Relaxed structures: WSiC2

A uniaxial stress strained WSiC2 along [1-100]. Positive strain is tensile. Indices refer to the conventional cell of the ordered crystal (R3m). The atoms and the rest of the lattice relaxed, so that the only stress is the imposed one.

WSiC2 (R3m), -0.8% uniaxial strain along [1-100], relaxed in r2SCAN (VASP):
{"group": "Cm", "cell": {"a": 5.328, "b": 3.108, "c": 5.869, "beta": 107.44}, "sites": [["C", "2a", 0.0099, 0.5, 0.5311], ["C", "2a", 0.4938, 0.5, 0.9773], ["Si", "2a", 0.1276, 0.5, 0.8807], ["W", "2a", 0.1187, 0, 0.3609]]}

WSiC2 (R3m), -0.8% uniaxial strain along [1-100], relaxed in PBEsol (VASP):
{"group": "Cm", "cell": {"a": 5.307, "b": 3.096, "c": 5.861, "beta": 107.37}, "sites": [["C", "2a", 0.0098, 0.5, 0.5314], ["C", "2a", 0.4947, 0.5, 0.9792], ["Si", "2a", 0.1274, 0.5, 0.8799], ["W", "2a", 0.1181, 0, 0.3595]]}

WSiC2 (R3m), +0.8% uniaxial strain along [1-100], relaxed in r2SCAN (VASP):
{"group": "Cm", "cell": {"a": 5.414, "b": 3.093, "c": 5.872, "beta": 108.08}, "sites": [["C", "2a", 0.0088, 0, 0.0227], ["C", "2a", 0.4897, 0, 0.4699], ["Si", "2a", 0.3736, 0, 0.1191], ["W", "2a", 0.378, 0.5, 0.6384]]}

WSiC2 (R3m), +0.8% uniaxial strain along [1-100], relaxed in PBEsol (VASP):
{"group": "Cm", "cell": {"a": 5.393, "b": 3.082, "c": 5.864, "beta": 108.03}, "sites": [["C", "2a", 0.0084, 0, 0.0209], ["C", "2a", 0.4894, 0, 0.4697], ["Si", "2a", 0.3739, 0, 0.1197], ["W", "2a", 0.3783, 0.5, 0.6398]]}

WSiC2 (R3m), +1.6% uniaxial strain along [1-100], relaxed in r2SCAN (VASP):
{"group": "Cm", "cell": {"a": 5.457, "b": 3.088, "c": 5.872, "beta": 108.36}, "sites": [["C", "2a", 0.01, 0, 0.0226], ["C", "2a", 0.4895, 0, 0.4704], ["Si", "2a", 0.3742, 0, 0.119], ["W", "2a", 0.3763, 0.5, 0.638]]}

WSiC2 (R3m), +1.6% uniaxial strain along [1-100], relaxed in PBEsol (VASP):
{"group": "Cm", "cell": {"a": 5.435, "b": 3.075, "c": 5.864, "beta": 108.34}, "sites": [["C", "2a", 0.0098, 0, 0.0209], ["C", "2a", 0.4891, 0, 0.4703], ["Si", "2a", 0.3745, 0, 0.1195], ["W", "2a", 0.3766, 0.5, 0.6393]]}

WSiC2 (R3m), +1.6% uniaxial strain along [1-100], other dimensions held, relaxed in r2SCAN (VASP):
{"group": "Cm", "cell": {"a": 5.457, "b": 3.101, "c": 5.879, "beta": 108.02}, "sites": [["C", "2a", 0.0093, 0, 0.0224], ["C", "2a", 0.4902, 0, 0.4708], ["Si", "2a", 0.3735, 0, 0.119], ["W", "2a", 0.3769, 0.5, 0.6378]]}

WSiC2 (R3m), +1.6% uniaxial strain along [1-100], other dimensions held, relaxed in PBEsol (VASP):
{"group": "Cm", "cell": {"a": 5.435, "b": 3.089, "c": 5.872, "beta": 107.97}, "sites": [["C", "2a", 0.0089, 0, 0.0206], ["C", "2a", 0.4901, 0, 0.4707], ["Si", "2a", 0.3736, 0, 0.1195], ["W", "2a", 0.3774, 0.5, 0.6392]]}
